Crystal record: Sc4Ta2O11 (P-1)

Sc4Ta2O11 was derived from Bi4Ta2O11 (P-1) by replacing Bi by Sb, then replacing Sb by Sc.

r2SCAN: meta-GGA DFT (VASP), gave the structure
G0W0@r2SCAN: many-body GW (VASP), at the r2SCAN geometry

Computing times, on virtual CPUs of a shared Intel Xeon server
Method | k-points | One run
r2SCAN (VASP) | 3×3×2 | 5.7 min on 16 CPUs
HSE06 (VASP) | 2×2×1 | 9.9 min on 16 CPUs
HSE12s (VASP) | 2×2×1 | 12 min on 16 CPUs
G0W0@r2SCAN (VASP) | 2×2×1 | 18 min on 16 CPUs
One run is the wall time to compute the 34-atom cell from scratch, at fixed geometry with those k-points, plus any analysis of its bands, orbitals and charges, which differs between methods.

An atom moved by 1.3 Å as the cell relaxed, so its bonds may not be those that it was built with. The cell's proportions changed by 25% as it relaxed. The G0W0@r2SCAN gap is rough, as its basis and k-mesh aren't fully converged.

The crystal is triclinic, P-1 (No. 2), with a = 6.117 Å, b = 7.194 Å, c = 9.268 Å, α = 111.1°, β = 90.5°, γ = 91.8°. Its sites are O 2i (0.103, 0.914, 0.082), 2i (0.057, 0.434, 0.112), 2i (0.147, 0.628, 0.594), 2i (0.116, 0.182, 0.581), 2i (0.262, 0.782, 0.280), 2i (0.239, 0.255, 0.286), 2i (0.262, 0.002, 0.775), 2i (0.557, 0.225, 0.097), 2i (0.618, 0.638, 0.117), 2i (0.496, 0.559, 0.372), 2i (0.494, 0.102, 0.430); Ta 2i (0.568, 0.276, 0.311), 2i (0.411, 0.187, 0.669); Sc 2i (0.062, 0.029, 0.322), 2i (0.121, 0.546, 0.349), 2i (0.210, 0.158, 0.021), 2i (0.244, 0.634, 0.029).

Property | r2SCAN | G0W0@r2SCAN
Band gap (eV) | 4.16 | 5.43
Formation energy (eV/atom) | −3.582 | n/a
Volume per atom (Å³) | 11.18 | n/a
Harmonic-mean electron mass (m_e) | 2.491 | n/a

In r2SCAN the gap is nearly direct; the valence edge is mainly O p; the conduction edge is mainly Ta d and Sc d.

At 0 K, the machine-learned potential SevenNet-l3i5 finds no imaginary vibration in a supercell of 68 atoms.